Relaxed structures: MoSi2

In MoSi2, every Si atom was replaced by C, Sn or Pb. Each began in the structure of MoSi2, and the atoms and the lattice relaxed within its symmetry.

MoSi2 (P6222), relaxed in LDA:
{"group": "P6_222", "cell": {"a": 4.551, "c": 6.531}, "sites": [["Mo", "3d", 0, 0.5, "1/6"], ["Si", "6j", 0.1642, 0.3284, 0.5]]}

MoC2 (P6222), unstable to distortion according to a learned potential, relaxed in LDA:
{"group": "P6_222", "cell": {"a": 4.028, "c": 5.39}, "sites": [["C", "6j", 0.1511, 0.3023, 0.5], ["Mo", "3d", 0, 0.5, "1/6"]]}

MoSn2 (P6222), relaxed in LDA:
{"group": "P6_222", "cell": {"a": 5.143, "c": 7.351}, "sites": [["Mo", "3d", 0, 0.5, "1/6"], ["Sn", "6j", 0.1694, 0.3389, 0.5]]}

MoPb2 (P6222), relaxed in LDA:
{"group": "P6_222", "cell": {"a": 5.403, "c": 7.482}, "sites": [["Mo", "3d", 0, 0.5, "1/6"], ["Pb", "6j", 0.172, 0.344, 0.5]]}
